Relaxed structures: SnSiO4

In strained SnSiO4, one Sn atom in 4 was replaced by Ga, Zr or Bi. All runs used one cell of 24 atoms, in which the atoms and the lattice normal to the strained plane relaxed.

SnSiO4 (Cmmm), under +2% of biaxial strain in the (001) plane ({001} on the underlying tetragonal axes), relaxed in PBEsol (VASP):
{"group": "Cmmm", "cell": {"a": 6.4, "b": 6.564, "c": 2.92}, "sites": [["O", "4h", 0.2188, 0, 0.5], ["O", "4i", 0, 0.3245, 0], ["Si", "2c", 0, 0.5, 0.5], ["Sn", "2a", 0, 0, 0]]}

Ga substituting for Sn in SnSiO4 (Cmmm), under +2% of biaxial strain in the (001) plane ({001} on the underlying tetragonal axes), 1 in 4, relaxed in PBEsol (VASP):
{"group": "Immm", "cell": {"a": 6.4, "b": 6.564, "c": 11.491}, "sites": [["Ga", "2c", 0, 0, 0.5], ["O", "4g", 0, 0.3235, 0], ["O", "4h", 0, 0.3227, 0.5], ["O", "8l", 0, 0.3252, 0.2495], ["O", "8m", 0.2172, 0, 0.3812], ["O", "8m", 0.2184, 0, 0.1265], ["Si", "4j", 0, 0.5, 0.1241], ["Si", "4j", 0, 0.5, 0.377], ["Sn", "2a", 0, 0, 0], ["Sn", "4i", 0, 0, 0.2558]]}

Zr substituting for Sn in SnSiO4 (Cmmm), under +2% of biaxial strain in the (001) plane ({001} on the underlying tetragonal axes), 1 in 4, relaxed in PBEsol (VASP):
{"group": "Immm", "cell": {"a": 6.4, "b": 6.564, "c": 11.693}, "sites": [["O", "4g", 0, 0.3238, 0], ["O", "4h", 0, 0.3243, 0.5], ["O", "8l", 0, 0.3234, 0.2518], ["O", "8m", 0.2187, 0, 0.1249], ["O", "8m", 0.2229, 0, 0.3754], ["Si", "4j", 0, 0.5, 0.1264], ["Si", "4j", 0, 0.5, 0.3763], ["Sn", "2a", 0, 0, 0], ["Sn", "4i", 0, 0, 0.2501], ["Zr", "2c", 0, 0, 0.5]]}

Bi substituting for Sn in SnSiO4 (Cmmm), under +2% of biaxial strain in the (001) plane ({001} on the underlying tetragonal axes), 1 in 4, spin-polarized, relaxed in PBEsol (VASP):
{"group": "Immm", "cell": {"a": 6.4, "b": 6.564, "c": 11.909}, "sites": [["Bi", "2c", 0, 0, 0.5], ["O", "4g", 0, 0.3247, 0], ["O", "4h", 0, 0.3334, 0.5], ["O", "8l", 0, 0.3224, 0.2543], ["O", "8m", 0.2176, 0, 0.1242], ["O", "8m", 0.2292, 0, 0.3667], ["Si", "4j", 0, 0.5, 0.1269], ["Si", "4j", 0, 0.5, 0.3733], ["Sn", "2a", 0, 0, 0], ["Sn", "4i", 0, 0, 0.248]]}
